Relaxed structures: MnSbSe2I

In MnSbSe2I, the spins of the Mn atoms were started parallel, alternating in sign from one plane of Mn to the next, or absent. The atoms, the lattice and the sizes of the moments relaxed in each state.

MnSbSe2I (C2/m), spins ferromagnetic, relaxed in r2SCAN (VASP):
{"group": "C2/m", "cell": {"a": 13.472, "b": 4.044, "c": 10.257, "beta": 91.72}, "sites": [["I", "4i", 0.1338, 0.5, 0.9257], ["Mn", "2a", 0, 0, 0], ["Mn", "2c", 0, 0, 0.5], ["Sb", "4i", 0.2041, 0.5, 0.3186], ["Se", "4i", 0.0728, 0, 0.26], ["Se", "4i", 0.1371, 0.5, 0.5546]]}

MnSbSe2I (C2/m), spins ferromagnetic, relaxed in PBEsol (VASP):
{"group": "C2/m", "cell": {"a": 13.088, "b": 4.003, "c": 9.851, "beta": 91.58}, "sites": [["I", "4i", 0.1369, 0.5, 0.9263], ["Mn", "2a", 0, 0, 0], ["Mn", "2c", 0, 0, 0.5], ["Sb", "4i", 0.2117, 0.5, 0.3116], ["Se", "4i", 0.0719, 0, 0.2573], ["Se", "4i", 0.1373, 0.5, 0.5583]]}

MnSbSe2I (C2/m), spins ferromagnetic, relaxed in LDA (SIESTA):
{"group": "C2/m", "cell": {"a": 12.902, "b": 3.98, "c": 9.659, "beta": 91.56}, "sites": [["I", "4i", 0.1385, 0.5, 0.9291], ["Mn", "2a", 0, 0, 0], ["Mn", "2c", 0, 0, 0.5], ["Sb", "4i", 0.2148, 0.5, 0.3046], ["Se", "4i", 0.0696, 0, 0.255], ["Se", "4i", 0.1353, 0.5, 0.5584]]}

MnSbSe2I (C2/m), spins alternating (001) planes, relaxed in r2SCAN (VASP):
{"group": "C2/m", "cell": {"a": 13.463, "b": 4.043, "c": 10.233, "beta": 91.83}, "sites": [["I", "4i", 0.1339, 0.5, 0.926], ["Mn", "2a", 0, 0, 0], ["Mn", "2c", 0, 0, 0.5], ["Sb", "4i", 0.2036, 0.5, 0.318], ["Se", "4i", 0.0721, 0, 0.2594], ["Se", "4i", 0.1368, 0.5, 0.5545]]}

MnSbSe2I (C2/m), spins alternating (001) planes, relaxed in PBEsol (VASP):
{"group": "C2/m", "cell": {"a": 13.058, "b": 4.0, "c": 9.775, "beta": 91.79}, "sites": [["I", "4i", 0.1371, 0.5, 0.9272], ["Mn", "2a", 0, 0, 0], ["Mn", "2c", 0, 0, 0.5], ["Sb", "4i", 0.2115, 0.5, 0.3097], ["Se", "4i", 0.0707, 0, 0.2562], ["Se", "4i", 0.1367, 0.5, 0.5582]]}

MnSbSe2I (C2/m), spins alternating (001) planes, relaxed in LDA (SIESTA):
{"group": "C2/m", "cell": {"a": 12.875, "b": 3.974, "c": 9.574, "beta": 91.69}, "sites": [["I", "4i", 0.1386, 0.5, 0.93], ["Mn", "2a", 0, 0, 0], ["Mn", "2c", 0, 0, 0.5], ["Sb", "4i", 0.2149, 0.5, 0.3025], ["Se", "4i", 0.0684, 0, 0.2541], ["Se", "4i", 0.1344, 0.5, 0.5584]]}

MnSbSe2I (C2/m), no spin, relaxed in r2SCAN (VASP):
{"group": "C2/m", "cell": {"a": 13.339, "b": 3.843, "c": 9.38, "beta": 93.43}, "sites": [["I", "4i", 0.128, 0.5, 0.9499], ["Mn", "2a", 0, 0, 0], ["Mn", "2c", 0, 0, 0.5], ["Sb", "4i", 0.1997, 0.5, 0.2967], ["Se", "4i", 0.0571, 0, 0.2531], ["Se", "4i", 0.1204, 0.5, 0.5498]]}

MnSbSe2I (C2/m), no spin, relaxed in PBEsol (VASP):
{"group": "C2/m", "cell": {"a": 13.017, "b": 3.761, "c": 9.083, "beta": 92.57}, "sites": [["I", "4i", 0.1284, 0.5, 0.948], ["Mn", "2a", 0, 0, 0], ["Mn", "2c", 0, 0, 0.5], ["Sb", "4i", 0.213, 0.5, 0.2917], ["Se", "4i", 0.0592, 0, 0.2534], ["Se", "4i", 0.1191, 0.5, 0.5509]]}

MnSbSe2I (C2/m), no spin, relaxed in LDA (SIESTA):
{"group": "C2/m", "cell": {"a": 13.103, "b": 3.714, "c": 9.025, "beta": 91.99}, "sites": [["I", "4i", 0.1281, 0.5, 0.9466], ["Mn", "2a", 0, 0, 0], ["Mn", "2c", 0, 0, 0.5], ["Sb", "4i", 0.2157, 0.5, 0.2886], ["Se", "4i", 0.0579, 0, 0.2528], ["Se", "4i", 0.1179, 0.5, 0.5512]]}
